Relaxed structures from a DFT study of P on Cu's site in Cu2O (Pn-3m)

They can include metastable forms and reference structures, such as a clean host or a free molecule. Learned potentials proposed many of the starting structures, and made any amorphous part.

A periodic cell (Cu79O40P, charge +2), relaxed in r2SCAN:
120
Lattice="4.2466 8.4931 8.4931 8.4931 -4.2466 8.4931 4.2466 8.4931 -8.4931" pbc="T T T"
O 4.668 8.837 -7.152
Cu 6.413 6.318 -4.229
Cu 6.303 10.589 -4.241
O 5.31 5.292 -3.161
O 5.268 9.552 -3.124
Cu 8.441 10.745 -2.155
Cu 2.105 4.205 -2.099
Cu 6.394 4.264 -2.087
Cu 4.226 6.336 -2.089
Cu 8.554 6.333 -2.144
Cu 6.381 8.481 -2.116
O 7.472 7.394 -1.096
O 3.137 3.11 -1.013
O 7.442 11.781 -1.011
Cu 1.7 1.926 -0.73
Cu 6.35 2.153 -0.001
Cu 4.204 4.201 0.019
Cu 8.609 4.28 0.038
Cu 6.37 6.367 -0.024
Cu 10.721 6.396 -0.035
Cu 8.547 8.44 -0.032
Cu 4.237 8.463 -0.004
Cu 6.372 10.668 -0.003
Cu 8.526 12.849 0.021
O 5.22 1.081 0.997
O 5.301 5.295 1.027
O 5.329 9.545 1.013
O 9.592 9.512 1.038
O 9.701 5.318 1.102
O 9.615 13.817 1.144
Cu 8.592 2.167 2.007
Cu 6.457 12.852 1.982
Cu 1.99 -0.346 2.074
Cu 4.208 2.128 2.121
Cu 6.385 4.241 2.075
Cu 4.233 6.321 2.118
Cu 8.529 6.337 2.108
Cu 10.625 8.448 2.129
Cu 6.383 8.469 2.078
Cu 8.515 10.603 2.067
Cu 10.662 12.679 2.151
Cu 10.481 4.164 2.348
Cu 8.479 14.725 2.298
Cu 12.59 6.017 2.465
O 7.467 3.151 3.095
O 7.464 11.742 3.069
O 3.243 -1.146 3.164
O 3.135 3.157 3.201
O 7.404 7.364 3.153
O 11.663 7.413 3.245
O 11.72 11.615 3.217
O 11.643 3.089 3.323
Cu 6.383 10.629 4.041
Cu 6.336 2.152 4.143
Cu 4.197 0.034 4.187
Cu 8.422 -0.007 4.17
Cu 8.486 4.206 4.213
Cu 6.281 6.381 4.245
Cu 8.46 8.435 4.225
Cu 4.233 8.462 4.173
Cu 8.514 12.733 4.227
Cu 10.557 2.038 4.348
Cu 4.129 4.298 4.272
Cu 10.572 6.351 4.302
Cu 12.713 8.509 4.289
Cu 10.607 10.575 4.253
Cu 12.794 12.691 4.259
Cu 12.684 4.174 4.391
O 5.324 9.59 5.117
O 5.187 1.193 5.213
O 9.457 0.967 5.344
O 9.504 5.256 5.336
O 5.147 5.413 5.346
O 9.505 9.525 5.292
O 13.885 13.748 5.31
O 13.76 9.585 5.36
Cu 8.44 -1.916 5.973
Cu 6.41 8.495 6.166
Cu 6.24 0.113 6.262
Cu 8.401 2.107 6.342
Cu 10.56 4.189 6.413
Cu 6.255 4.322 6.351
Cu 8.443 6.356 6.36
Cu 12.723 6.409 6.423
Cu 10.591 8.505 6.384
Cu 14.844 8.55 6.416
Cu 8.471 10.6 6.377
Cu 12.758 10.689 6.43
Cu 15.047 12.761 6.373
Cu 4.388 6.599 6.557
O 7.348 -0.995 7.205
O 7.347 3.226 7.355
O 7.347 7.441 7.368
O 11.637 3.132 7.475
O 11.686 7.508 7.482
O 11.718 11.748 7.51
O 16.349 12.193 7.705
Cu 8.414 0.036 8.315
P 8.436 -3.405 8.407
Cu 6.351 2.117 8.44
Cu 8.468 4.224 8.425
Cu 12.822 8.612 8.439
Cu 10.573 2.041 8.514
Cu 6.423 6.321 8.502
Cu 10.645 6.366 8.485
Cu 8.385 8.493 8.468
Cu 15.123 10.949 8.559
O 13.971 9.726 9.374
O 9.479 0.937 9.515
O 9.58 5.24 9.483
Cu 12.74 6.383 10.529
Cu 10.548 8.501 10.522
Cu 10.552 -0.065 10.614
Cu 8.474 2.024 10.618
Cu 10.594 4.167 10.58
Cu 8.543 6.296 10.575
O 11.634 7.433 11.564
O 11.645 3.123 11.673
Cu 10.63 6.341 12.672
Cu 10.602 2.12 12.794

A periodic cell (Cu79O40P, atomic moments summing to 1.8 μB), relaxed in r2SCAN:
120
Lattice="4.2466 8.4931 8.4931 8.4931 -4.2466 8.4931 4.2466 8.4931 -8.4931" pbc="T T T"
Cu 6.352 10.577 -4.279
Cu 6.324 6.34 -4.221
O 5.284 9.511 -3.221
O 5.274 5.279 -3.15
Cu 6.382 4.244 -2.11
Cu 8.48 6.348 -2.084
Cu 4.215 6.356 -2.1
Cu 6.343 8.476 -2.13
Cu 8.509 10.595 -2.097
Cu 6.391 12.73 -2.144
O 3.233 3.237 -1.129
O 7.413 7.439 -1.051
O 7.465 11.696 -1.061
Cu 2.251 2.21 0.029
Cu 4.279 4.269 -0.021
Cu 6.353 6.378 0.014
Cu 8.476 8.479 0.034
Cu 6.385 10.625 -0.023
Cu 8.507 4.242 0.067
Cu 10.483 6.373 0.082
Cu 10.575 10.602 0.061
Cu 8.483 12.755 0.055
O 5.331 1.054 1.038
O 5.296 9.576 1.025
O 1.221 1.1 1.076
O 5.316 5.302 1.088
O 9.516 9.539 1.124
O 9.47 13.867 1.136
O 9.569 5.21 1.204
Cu 11.266 4.235 1.457
Cu 4.245 2.103 2.096
Cu 8.441 2.086 2.122
Cu 6.38 4.226 2.136
Cu 4.229 6.363 2.123
Cu 10.602 8.447 2.138
Cu 6.359 8.52 2.094
Cu 8.44 10.627 2.145
Cu 10.57 12.776 2.12
Cu 2.254 0.054 2.186
Cu 8.515 6.334 2.191
Cu 12.853 6.369 2.151
Cu 8.36 14.826 2.276
O 11.649 11.668 3.128
O 7.417 3.15 3.211
O 3.163 3.158 3.155
O 11.506 3.284 3.168
O 11.692 7.373 3.168
O 7.431 7.471 3.157
O 7.372 11.705 3.185
O 3.191 -1.106 3.251
Cu 8.452 -0.008 4.219
Cu 10.49 2.182 4.217
Cu 4.271 4.188 4.196
Cu 12.639 4.243 4.24
Cu 6.412 6.362 4.21
Cu 4.257 8.501 4.214
Cu 12.735 8.459 4.227
Cu 10.62 10.602 4.218
Cu 12.695 12.714 4.222
Cu 4.261 -0.045 4.305
Cu 6.358 2.083 4.273
Cu 8.447 4.232 4.286
Cu 10.605 6.389 4.277
Cu 8.487 8.502 4.253
Cu 6.314 10.642 4.251
Cu 8.45 12.748 4.251
O 5.386 5.223 5.228
O 9.504 1.048 5.288
O 9.523 5.319 5.309
O 5.296 9.548 5.305
O 9.591 9.533 5.305
O 13.793 9.525 5.289
O 13.743 13.771 5.306
O 5.325 1.016 5.361
Cu 4.228 6.222 6.234
Cu 10.631 0.035 6.322
Cu 6.441 8.483 6.299
Cu 8.517 10.616 6.33
Cu 14.82 12.626 6.252
Cu 6.375 -0.094 6.392
Cu 8.447 2.078 6.39
Cu 6.4 4.184 6.351
Cu 10.587 4.246 6.363
Cu 8.472 6.349 6.414
Cu 12.741 6.337 6.352
Cu 10.641 8.466 6.374
Cu 12.769 10.618 6.369
Cu 8.507 -2.613 6.821
O 15.933 11.572 7.276
O 11.641 3.185 7.438
O 11.695 7.395 7.436
O 11.721 11.696 7.437
O 7.391 -1.185 7.459
O 7.406 3.143 7.48
O 7.41 7.411 7.462
P 4.351 8.451 8.413
Cu 14.819 10.575 8.362
Cu 8.433 -0.056 8.464
Cu 10.573 2.109 8.48
Cu 8.491 4.202 8.511
Cu 12.717 4.25 8.483
Cu 10.592 6.358 8.484
Cu 5.972 6.735 8.524
Cu 8.518 8.466 8.478
Cu 12.73 8.496 8.478
Cu 10.655 10.619 8.489
O 9.511 1.014 9.511
O 13.781 9.589 9.518
O 9.524 5.307 9.552
Cu 10.587 -0.034 10.579
Cu 8.457 2.08 10.582
Cu 10.594 4.238 10.604
Cu 12.732 6.353 10.624
Cu 10.611 8.474 10.613
Cu 14.822 8.528 10.605
Cu 8.483 6.344 10.653
O 11.662 3.185 11.669
O 11.64 7.387 11.689
Cu 10.601 2.104 12.717
Cu 10.558 6.344 12.743

A periodic cell (Cu79O40P, charge -2), relaxed in r2SCAN:
120
Lattice="4.2466 8.4931 8.4931 8.4931 -4.2466 8.4931 4.2466 8.4931 -8.4931" pbc="T T T"
Cu 6.326 6.348 -4.255
Cu 6.303 10.582 -4.275
O 5.26 9.529 -3.172
O 5.293 5.292 -3.142
Cu 6.386 4.255 -2.085
Cu 8.535 6.337 -2.105
Cu 4.227 6.37 -2.097
Cu 6.352 8.475 -2.127
Cu 8.422 10.748 -2.113
O 3.189 3.193 -1.068
O 7.451 7.434 -1.081
O 7.425 11.826 -1.001
Cu 2.151 2.127 0.031
Cu 4.248 4.263 -0.01
Cu 8.542 4.291 0.017
Cu 6.378 6.386 -0.005
Cu 10.567 6.567 -0.011
Cu 8.536 8.521 -0.045
Cu 6.388 10.691 0.017
Cu 8.533 12.898 0.04
O 1.108 1.048 1.048
O 5.314 1.035 1.003
O 5.317 9.588 1.041
O 9.549 9.669 1.005
O 5.301 5.332 1.065
O 9.621 5.353 1.082
O 9.657 13.945 1.063
Cu 10.859 3.794 1.462
Cu 8.521 2.064 2.01
Cu 10.559 8.458 1.974
Cu 2.144 0.037 2.132
Cu 4.232 2.086 2.074
Cu 2.111 4.21 2.11
Cu 6.382 4.226 2.077
Cu 8.498 6.338 2.124
Cu 12.745 6.302 2.071
Cu 6.361 8.498 2.102
Cu 8.47 10.69 2.083
Cu 10.661 12.824 2.096
Cu 4.251 6.378 2.167
Cu 8.529 14.824 2.254
O 11.528 7.295 3.038
O 7.458 3.117 3.092
O 3.166 -1.099 3.17
O 3.165 3.129 3.166
O 11.599 3.195 3.19
O 7.375 7.38 3.16
O 7.399 11.723 3.165
O 11.663 11.705 3.175
Cu 12.581 8.345 4.11
Cu 4.163 0.028 4.221
Cu 6.302 2.149 4.155
Cu 10.557 2.14 4.247
Cu 8.414 4.215 4.22
Cu 4.157 4.265 4.217
Cu 6.252 6.387 4.241
Cu 10.466 6.351 4.204
Cu 8.418 8.463 4.234
Cu 6.375 10.627 4.225
Cu 10.591 10.617 4.196
Cu 8.471 12.769 4.24
Cu 8.442 -0.046 4.301
Cu 12.659 4.237 4.256
Cu 4.255 8.507 4.323
Cu 12.749 12.725 4.266
O 5.157 1.192 5.237
O 13.63 9.388 5.173
O 9.516 9.557 5.243
O 9.51 1.073 5.315
O 9.436 5.299 5.304
O 5.093 5.414 5.295
O 5.353 9.595 5.332
O 13.837 13.718 5.365
Cu 14.749 12.245 6.232
Cu 8.559 -1.914 6.337
Cu 6.274 0.197 6.305
Cu 8.433 2.194 6.308
Cu 6.238 4.355 6.273
Cu 6.483 8.513 6.337
Cu 10.555 8.482 6.318
Cu 8.466 10.607 6.342
Cu 12.702 10.579 6.291
Cu 10.547 -0.042 6.371
Cu 10.549 4.256 6.353
Cu 8.366 6.325 6.4
Cu 12.663 6.344 6.352
Cu 3.853 6.367 6.443
Cu 14.777 8.52 6.362
O 7.365 3.321 7.311
O 7.568 -3.431 7.418
O 7.372 -0.81 7.351
O 11.655 3.226 7.422
O 11.572 7.395 7.4
O 11.725 11.686 7.439
O 7.35 7.349 7.517
Cu 14.62 10.662 8.081
P 16.299 12.138 8.085
Cu 5.539 6.999 8.21
Cu 8.46 0.158 8.448
Cu 6.34 2.254 8.419
Cu 8.491 4.239 8.443
Cu 12.678 8.441 8.437
Cu 10.624 10.608 8.45
Cu 10.621 2.167 8.515
Cu 12.748 4.271 8.476
Cu 10.544 6.337 8.508
Cu 8.464 8.428 8.494
O 13.806 9.506 9.407
O 9.574 1.092 9.578
O 9.548 5.225 9.59
Cu 14.858 8.503 10.53
Cu 8.488 2.145 10.623
Cu 12.723 6.37 10.62
Cu 10.602 8.462 10.583
Cu 10.633 4.205 10.678
Cu 8.518 6.316 10.663
O 11.631 7.402 11.691
O 11.687 3.16 11.772
Cu 10.555 2.055 12.769
Cu 10.603 6.305 12.767

A periodic cell (Cu79O40P, charge -1, atomic moments summing to 0.9 μB), relaxed in r2SCAN:
120
Lattice="4.2466 8.4931 8.4931 8.4931 -4.2466 8.4931 4.2466 8.4931 -8.4931" pbc="T T T"
Cu 6.347 6.306 -4.229
Cu 6.328 10.558 -4.231
O 5.231 9.494 -3.185
O 5.282 5.27 -3.134
Cu 6.341 4.209 -2.067
Cu 8.532 6.345 -2.098
Cu 4.219 6.364 -2.102
Cu 6.343 8.471 -2.123
Cu 8.411 10.739 -2.095
O 3.178 3.199 -1.052
O 7.45 7.44 -1.068
O 7.403 11.806 -0.973
Cu 4.24 4.261 0.015
Cu 8.497 4.268 -0.02
Cu 6.392 6.376 0.01
Cu 10.547 6.653 -0.017
Cu 4.264 8.516 0.003
Cu 8.555 8.507 -0.033
Cu 8.575 12.839 0.028
Cu 2.162 2.148 0.082
Cu 6.384 10.666 0.061
O 9.582 5.378 0.991
O 9.581 9.621 1.034
O 9.761 13.854 1.004
O 1.153 1.044 1.107
O 5.284 0.974 1.062
O 5.303 5.331 1.079
O 5.341 9.544 1.093
Cu 10.721 4.105 1.815
Cu 10.591 8.439 2.031
Cu 4.246 2.059 2.146
Cu 8.519 2.071 2.076
Cu 6.367 4.219 2.096
Cu 8.474 6.305 2.125
Cu 12.784 6.29 2.13
Cu 8.491 10.617 2.124
Cu 6.393 12.727 2.084
Cu 10.706 12.739 2.098
Cu 2.173 0.005 2.181
Cu 2.164 4.215 2.183
Cu 4.257 6.365 2.201
Cu 6.363 8.437 2.161
Cu 8.649 14.718 2.208
O 7.436 3.126 3.13
O 11.694 3.098 3.085
O 11.57 7.293 3.095
O 3.193 -1.145 3.206
O 3.208 3.126 3.243
O 7.385 7.321 3.22
O 7.414 11.659 3.19
O 11.663 11.657 3.248
Cu 6.296 2.147 4.202
Cu 10.609 2.109 4.184
Cu 8.434 4.211 4.235
Cu 12.692 4.171 4.209
Cu 10.509 6.308 4.226
Cu 12.616 8.358 4.167
Cu 4.175 -0.001 4.259
Cu 8.486 -0.043 4.316
Cu 4.171 4.276 4.313
Cu 6.242 6.379 4.331
Cu 8.426 8.417 4.283
Cu 6.37 10.597 4.27
Cu 10.584 10.574 4.271
Cu 8.482 12.725 4.251
Cu 12.746 12.724 4.301
Cu 4.26 8.505 4.354
O 13.656 9.427 5.223
O 9.55 1.103 5.305
O 5.164 1.167 5.281
O 9.442 5.298 5.328
O 9.508 9.504 5.313
O 5.068 5.45 5.414
O 5.337 9.581 5.394
O 13.848 13.718 5.393
Cu 6.31 0.198 6.345
Cu 8.453 2.2 6.303
Cu 6.224 4.344 6.334
Cu 12.674 10.565 6.335
Cu 14.712 12.264 6.322
Cu 8.567 -1.913 6.376
Cu 10.574 0.008 6.391
Cu 10.556 4.256 6.37
Cu 8.348 6.311 6.424
Cu 12.679 6.322 6.378
Cu 6.449 8.476 6.39
Cu 10.581 8.463 6.39
Cu 14.782 8.521 6.39
Cu 8.452 10.577 6.387
Cu 3.798 6.398 6.527
O 7.372 3.299 7.319
O 7.439 -0.773 7.394
O 11.671 3.231 7.426
O 11.646 7.403 7.46
O 11.659 11.634 7.475
O 7.567 -3.382 7.582
O 7.307 7.309 7.555
Cu 14.596 10.707 8.151
P 16.272 12.179 8.208
Cu 5.512 7.047 8.34
Cu 6.36 2.231 8.449
Cu 8.536 0.166 8.512
Cu 10.649 2.177 8.54
Cu 8.499 4.215 8.457
Cu 10.594 6.329 8.531
Cu 8.433 8.386 8.528
Cu 12.744 8.456 8.506
Cu 10.584 10.556 8.512
O 13.856 9.548 9.487
O 9.636 1.108 9.646
O 9.57 5.214 9.585
Cu 10.609 8.43 10.635
Cu 8.503 2.129 10.675
Cu 10.649 4.202 10.688
Cu 8.537 6.28 10.678
Cu 12.75 6.333 10.67
O 11.669 7.39 11.73
O 11.698 3.165 11.797
Cu 10.575 2.08 12.809
Cu 10.626 6.304 12.802

A periodic cell (Cu79O40P, charge +1, atomic moments summing to 0.9 μB), relaxed in r2SCAN:
120
Lattice="4.2466 8.4931 8.4931 8.4931 -4.2466 8.4931 4.2466 8.4931 -8.4931" pbc="T T T"
O 4.7 8.817 -7.087
Cu 6.297 10.581 -4.251
Cu 6.434 6.305 -4.219
O 5.314 5.287 -3.16
O 5.254 9.546 -3.135
Cu 2.116 4.203 -2.089
Cu 6.404 4.261 -2.089
Cu 4.235 6.34 -2.095
Cu 8.581 6.316 -2.147
Cu 6.386 8.49 -2.134
Cu 8.443 10.767 -2.148
O 7.499 7.413 -1.131
O 3.173 3.126 -1.014
O 7.456 11.814 -1.004
Cu 1.792 1.888 -0.702
Cu 8.534 8.483 -0.051
Cu 6.359 2.158 -0.003
Cu 4.239 4.218 0.013
Cu 8.608 4.293 0.032
Cu 6.406 6.393 -0.044
Cu 10.797 6.369 -0.022
Cu 4.247 8.477 -0.007
Cu 6.38 10.699 -0.002
Cu 8.534 12.883 0.033
O 5.222 1.082 0.98
O 5.325 5.328 1.009
O 9.579 9.545 1.029
O 5.329 9.574 1.004
O 9.668 5.356 1.098
O 9.62 13.863 1.148
Cu 8.597 2.173 1.992
Cu 6.401 4.259 2.05
Cu 6.444 12.87 2.002
Cu 4.208 2.123 2.109
Cu 4.247 6.336 2.108
Cu 8.506 6.376 2.1
Cu 6.372 8.498 2.079
Cu 10.623 8.474 2.106
Cu 8.515 10.641 2.062
Cu 10.666 12.721 2.148
Cu 2.01 -0.347 2.165
Cu 10.494 4.196 2.3
Cu 8.469 14.756 2.304
Cu 12.604 6.043 2.454
O 7.463 3.155 3.072
O 7.449 11.75 3.08
O 3.292 -1.173 3.19
O 3.133 3.15 3.193
O 7.393 7.399 3.156
O 11.663 7.438 3.219
O 11.723 11.642 3.202
O 11.597 3.099 3.319
Cu 6.324 2.178 4.126
Cu 6.376 10.637 4.065
Cu 4.226 0.049 4.181
Cu 8.426 -0.036 4.174
Cu 8.489 4.19 4.204
Cu 6.276 6.394 4.235
Cu 4.236 8.469 4.174
Cu 8.468 8.47 4.211
Cu 10.619 10.592 4.236
Cu 8.502 12.746 4.228
Cu 10.533 2.022 4.337
Cu 4.129 4.29 4.263
Cu 10.58 6.363 4.272
Cu 12.715 8.512 4.278
Cu 12.805 12.675 4.282
Cu 12.647 4.178 4.39
O 5.319 9.59 5.137
O 5.186 1.224 5.21
O 9.455 0.944 5.349
O 9.541 5.235 5.3
O 5.144 5.416 5.327
O 9.53 9.537 5.28
O 13.765 9.583 5.346
O 13.917 13.705 5.341
Cu 8.421 -1.948 6.019
Cu 6.433 8.478 6.147
Cu 6.238 0.129 6.244
Cu 8.397 2.1 6.328
Cu 6.265 4.327 6.318
Cu 8.478 6.324 6.327
Cu 10.587 4.179 6.395
Cu 12.725 6.412 6.418
Cu 10.613 8.517 6.373
Cu 14.864 8.574 6.408
Cu 8.488 10.603 6.368
Cu 12.747 10.671 6.418
Cu 15.103 12.781 6.435
Cu 4.442 6.633 6.548
O 7.347 -0.956 7.204
O 7.349 3.232 7.333
O 7.394 7.416 7.333
O 11.655 3.135 7.478
O 11.698 7.516 7.48
O 11.729 11.743 7.504
O 16.419 12.175 7.736
Cu 8.41 0.059 8.324
P 8.514 -3.4 8.448
Cu 6.346 2.142 8.431
Cu 8.471 4.229 8.4
Cu 8.412 8.5 8.42
Cu 12.84 8.621 8.43
Cu 10.584 2.043 8.506
Cu 6.464 6.322 8.494
Cu 10.654 6.367 8.475
Cu 15.18 10.941 8.583
O 13.983 9.737 9.364
O 9.488 0.955 9.517
O 9.594 5.229 9.462
Cu 12.723 6.392 10.525
Cu 10.538 8.502 10.525
Cu 10.558 -0.055 10.613
Cu 8.478 2.051 10.604
Cu 10.607 4.171 10.574
Cu 8.56 6.275 10.566
O 11.61 7.426 11.569
O 11.653 3.125 11.67
Cu 10.629 6.317 12.686
Cu 10.599 2.12 12.777

A periodic cell (Cu35O18P, charge +2), relaxed in r2SCAN:
54
Lattice="0 -4.2466 -8.4931 -8.4931 0 4.2466 -4.2466 8.4931 0" pbc="T T T"
O -3.105 0.986 -7.36
Cu -4.204 -2.132 -6.401
Cu -2.057 -0.143 -6.345
Cu -6.381 -0.014 -6.343
Cu -4.235 1.969 -6.271
Cu -6.447 4.192 -6.304
O -9.705 3.22 -5.368
O -5.339 -1.153 -5.299
O -0.996 -1.215 -5.28
O -5.342 3.093 -5.314
Cu -8.494 0.062 -4.28
Cu -8.598 4.223 -4.264
Cu -4.292 4.224 -4.297
Cu -6.349 -2.239 -4.171
Cu -2.118 -2.195 -4.181
Cu -4.234 -0.1 -4.239
Cu -10.539 2.031 -4.216
Cu -6.386 2.068 -4.2
Cu -2.095 2.061 -4.245
O -7.682 -3.507 -3.427
O -3.092 0.908 -3.18
O -7.481 5.224 -3.174
O -7.445 1.022 -3.115
Cu -10.76 4.03 -2.271
Cu -4.139 2.056 -2.176
Cu -8.518 -2.379 -2.109
Cu -2.162 -0.263 -2.054
Cu -6.353 -0.059 -2.107
Cu -8.517 2.132 -2.098
Cu -6.332 4.219 -2.139
Cu -8.491 6.33 -2.114
Cu -4.287 6.39 -2.006
O -9.606 3.227 -1.067
O -5.164 3.199 -1.145
O -5.278 -1.099 -1.026
O -5.053 7.603 -0.724
Cu -8.482 -0.003 -0.074
Cu -6.277 2.14 -0.128
Cu -1.942 2.083 -0.068
Cu -4.144 -0.034 -0.019
Cu -4.169 4.247 -0.003
Cu -8.526 4.317 -0.019
Cu -10.666 6.365 -0.003
Cu -6.265 6.492 0.227
O -7.447 1.173 0.898
O -3.085 1.081 1.022
O -11.815 5.363 1.033
O -7.43 5.336 1.081
Cu -8.472 2.465 1.786
Cu -6.597 0.071 2.14
Cu -10.687 4.36 2.102
Cu -8.553 6.412 2.106
O -9.541 3.305 3.079
P -8.532 0.573 3.645

A periodic cell (Cu35O18P, charge +1, atomic moments summing to 0.9 μB), relaxed in r2SCAN:
54
Lattice="0 -4.2466 -8.4931 -8.4931 0 4.2466 -4.2466 8.4931 0" pbc="T T T"
O -3.265 1.076 -7.475
Cu -4.311 2.364 -6.637
Cu -4.269 -1.975 -6.425
Cu -2.183 0.092 -6.346
Cu -6.559 4.382 -6.344
O -1.024 -0.974 -5.375
O -5.378 3.283 -5.425
O -5.362 -0.996 -5.312
O -9.55 3.243 -5.241
Cu -2.043 -2.047 -4.27
Cu -6.368 2.154 -4.344
P -12.633 4.148 -4.253
Cu -4.247 4.21 -4.309
Cu -8.562 -0.005 -4.208
Cu -4.261 0.017 -4.241
Cu -10.579 2.074 -4.243
Cu -8.423 4.289 -4.225
Cu -6.273 -2.095 -4.146
O -7.4 1.072 -3.255
O -7.334 5.366 -3.196
O -7.319 -3.212 -3.101
O -3.185 1.035 -3.145
Cu -4.21 6.208 -2.285
Cu -2.145 -0.129 -2.151
Cu -6.349 0.002 -2.174
Cu -4.172 -2.085 -2.122
Cu -8.356 -2.033 -2.103
Cu -8.435 2.09 -2.117
Cu -4.316 2.082 -2.137
Cu -6.351 4.246 -2.111
Cu -10.448 4.273 -2.035
O -5.203 7.307 -1.178
O -5.273 -1.025 -1.072
O -9.476 3.113 -0.993
O -5.378 3.108 -1.041
Cu -10.534 6.304 -0.074
Cu -6.368 6.308 -0.132
Cu -8.494 0.058 0.013
Cu -4.237 0.072 -0.007
Cu -4.324 4.219 -0.011
Cu -1.492 1.394 0.06
Cu -10.579 2.083 0.061
Cu -6.445 2.126 0.108
Cu -8.47 4.247 0.057
O -3.231 1.241 0.983
O -11.558 5.181 0.961
O -7.457 5.412 1.06
O -7.524 1.094 1.197
Cu -6.438 4.318 2.135
Cu -8.489 6.505 2.123
Cu -8.614 2.168 2.247
Cu -10.653 4.126 2.175
Cu -6.695 0.022 2.498
O -9.716 3.126 3.388

A periodic cell (Cu35O18P, charge +2), relaxed in HSE06:
54
Lattice="0 -4.2466 -8.4931 -8.4931 0 4.2466 -4.2466 8.4931 0" pbc="T T T"
O -3.154 1.087 -7.417
Cu -4.208 -2.124 -6.453
Cu -2.138 -0.025 -6.356
Cu -4.277 2.006 -6.251
Cu -6.481 4.164 -6.221
O -5.361 -1.091 -5.429
O -9.592 3.136 -5.436
O -1.131 -1.097 -5.246
O -5.371 3.082 -5.198
Cu -6.761 -2.265 -5.007
P -8.509 -3.441 -4.381
Cu -8.546 -0.023 -4.433
Cu -4.309 -0.077 -4.288
Cu -10.571 2.076 -4.293
Cu -2.11 2.065 -4.276
Cu -8.616 4.221 -4.303
Cu -2.23 -2.139 -4.189
Cu -6.45 1.991 -4.196
Cu -4.37 4.242 -4.154
O -7.54 0.895 -3.206
O -3.179 0.959 -3.235
O -7.561 5.248 -3.192
O -12.291 4.631 -2.963
Cu -6.404 -0.09 -2.153
Cu -4.185 2.107 -2.2
Cu -6.38 4.27 -2.164
Cu -4.294 -2.134 -2.124
Cu -1.988 0.074 -2.134
Cu -8.512 2.045 -2.135
Cu -10.751 3.983 -2.09
Cu -4.15 6.654 -2.007
Cu -8.713 -2.434 -1.881
O -5.188 3.266 -1.177
O -5.294 -1.05 -1.044
O -9.486 3.166 -1.029
O -0.678 -0.51 -0.796
Cu -6.268 2.166 -0.171
Cu -8.491 -0.001 -0.051
Cu -2.036 2.135 -0.078
Cu -8.386 4.341 -0.107
Cu -4.166 0.015 -0.028
Cu -4.17 4.288 -0.041
Cu -10.674 6.409 -0.012
Cu -6.14 6.696 0.067
O -7.351 1.11 0.881
O -7.281 5.461 0.875
O -3.051 1.061 1.032
O -11.843 5.454 1.057
Cu -8.515 2.332 1.693
Cu -6.299 0.006 1.935
Cu -10.733 4.341 2.025
Cu -6.317 4.317 1.973
Cu -8.437 6.385 1.996
O -9.618 3.2 2.955

A periodic cell (Cu35O18P, charge +1, net moment 1 μB), relaxed in HSE06:
54
Lattice="0 -4.2466 -8.4931 -8.4931 0 4.2466 -4.2466 8.4931 0" pbc="T T T"
O -3.165 1.1 -7.41
Cu -4.242 -2.101 -6.425
Cu -2.15 -0.015 -6.353
Cu -4.298 2.018 -6.248
Cu -6.494 4.181 -6.241
O -9.58 3.109 -5.463
O -5.377 -1.069 -5.389
O -1.138 -1.072 -5.233
O -5.428 3.061 -5.199
Cu -6.704 -2.315 -4.942
Cu -8.574 -0.033 -4.425
P -8.491 -3.428 -4.346
Cu -4.296 -0.07 -4.263
Cu -10.575 2.074 -4.303
Cu -2.105 2.068 -4.268
Cu -8.62 4.196 -4.317
Cu -2.235 -2.14 -4.201
Cu -6.486 1.964 -4.191
Cu -4.407 4.218 -4.172
O -7.561 0.869 -3.188
O -3.148 0.945 -3.207
O -7.563 5.233 -3.212
O -12.343 4.598 -2.882
Cu -4.172 2.099 -2.194
Cu -6.384 4.256 -2.181
Cu -6.396 -0.098 -2.15
Cu -1.936 0.078 -2.102
Cu -8.523 2.046 -2.137
Cu -10.772 3.975 -2.08
Cu -8.528 6.348 -2.136
Cu -4.094 6.656 -2.03
Cu -8.704 -2.399 -1.868
O -5.182 3.27 -1.186
O -5.263 -1.048 -1.057
O -9.489 3.176 -1.035
O -4.857 7.932 -0.812
Cu -6.268 2.187 -0.166
Cu -8.488 0.024 -0.052
Cu -1.979 2.104 -0.066
Cu -8.371 4.34 -0.117
Cu -10.672 6.419 -0.05
Cu -4.162 0.026 -0.021
Cu -4.178 4.306 -0.046
Cu -6.091 6.689 0.047
O -7.252 5.464 0.849
O -7.353 1.134 0.879
O -11.868 5.462 0.987
O -3.1 1.093 1.059
Cu -8.534 2.316 1.741
Cu -6.291 -0.009 1.907
Cu -6.323 4.318 1.981
Cu -10.762 4.373 1.973
Cu -8.416 6.379 1.966
O -9.656 3.261 2.918

A periodic cell (Cu35O18P, net moment 2 μB), relaxed in HSE06:
54
Lattice="0 -4.2466 -8.4931 -8.4931 0 4.2466 -4.2466 8.4931 0" pbc="T T T"
O -3.25 1.115 -7.347
Cu -5.78 4.244 -6.948
Cu -2.149 0.019 -6.354
Cu -4.242 -2.126 -6.329
Cu -4.341 2.127 -6.253
O -5.302 -0.983 -5.352
O -1.055 -1.079 -5.344
O -5.445 3.237 -5.279
O -9.584 3.191 -5.249
Cu -2.109 -2.124 -4.258
Cu -4.28 4.208 -4.255
Cu -6.274 -2.045 -4.222
Cu -8.558 -0.037 -4.231
Cu -4.26 0.043 -4.237
Cu -6.483 2.147 -4.245
Cu -2.151 2.102 -4.193
Cu -10.955 2.431 -4.2
Cu -8.493 4.254 -4.222
O -7.303 -3.156 -3.172
O -7.494 1.032 -3.185
O -7.418 5.324 -3.181
O -3.221 1.065 -3.118
Cu -2.154 -0.084 -2.164
Cu -4.239 6.245 -2.231
Cu -8.401 -2.101 -2.112
Cu -4.233 -2.099 -2.12
Cu -6.391 0.009 -2.122
Cu -8.517 2.09 -2.089
Cu -4.278 2.13 -2.053
Cu -10.517 4.286 -2.057
Cu -6.373 4.259 -2.1
O -5.276 7.335 -1.163
O -5.297 -1.026 -1.064
O -9.548 3.14 -0.995
O -5.333 3.21 -1.003
Cu -6.41 6.344 -0.079
Cu -8.492 -0.022 -0.017
Cu -6.403 2.136 0.045
Cu -8.504 4.245 0.034
Cu -10.581 6.354 -0.025
Cu -4.259 0.003 0.059
Cu -2.228 2.12 0.09
Cu -4.268 4.268 0.071
O -11.604 5.216 0.999
O -7.454 1.035 1.072
O -7.478 5.367 1.063
O -3.2 0.994 1.176
Cu -6.373 -0.01 2.134
Cu -10.6 4.165 2.124
Cu -6.402 4.309 2.11
Cu -8.55 6.377 2.164
Cu -8.505 1.741 2.496
O -9.607 3.108 3.244
P -12.661 8.467 4.188
